Crystal record: Ga5BAsSb5 (Pmm2)

This crystal was modelled from Ga5AlAsSb5 (Pmm2; itself made from GaSb by substitution) by replacing Al by B.

Method
PBEsol: plane-wave DFT (VASP), gave the structure
PET-OMat-S: machine-learned potential, relaxed for itself

Computing times, on virtual CPUs of a shared server
Method | k-points | One run
PBEsol (VASP) | 7×7×2 | 2.1 min on 4 CPUs
PET-OMat-S | n/a | under 1 s on 1 CPU
One run is the wall time to compute the 12-atom cell from scratch, at fixed geometry with those k-points, plus any analysis of its bands, orbitals and charges, which differs between methods.

The density of states is a broadened average over interpolated bands, and can be 20% or more from the value at the Fermi level itself.

Structure
The crystal is orthorhombic (Pmm2). Its primitive cell in JSON:
{"lattice_angstrom": [[0.0, 4.1689, 0.0], [4.1486, 0.0, 0.0], [0.0, 0.0, -17.8079]], "species": ["B", "Ga", "Ga", "Ga", "Ga", "Ga", "As", "Sb", "Sb", "Sb", "Sb", "Sb"], "fractional": [[0.5, 0.5, 0.5082], [0.0, 0.0, 0.9982], [0.5, 0.5, 0.176], [0.0, 0.0, 0.3533], [0.0, 0.0, 0.6432], [0.5, 0.5, 0.8205], [0.0, 0.5, 0.5659], [0.5, 0.0, 0.0869], [0.0, 0.5, 0.2646], [0.5, 0.0, 0.442], [0.5, 0.0, 0.7319], [0.0, 0.5, 0.9093]]}

Properties
Method | Formation energy (eV/atom) | Volume per atom (Å³) | Bulk modulus (GPa) | Density of states within 0.4 eV of E_F (states/eV per atom)
PBEsol | 0.038 | 25.67 | n/a | 0.10
PET-OMat-S | 0.020 | 26.83 | 52 | n/a

It has no band gap in PBEsol.

Stability
At 0 K, PET-OMat-S finds no imaginary vibration in a supercell of 48 atoms. In PBEsol it is unstable against its elements.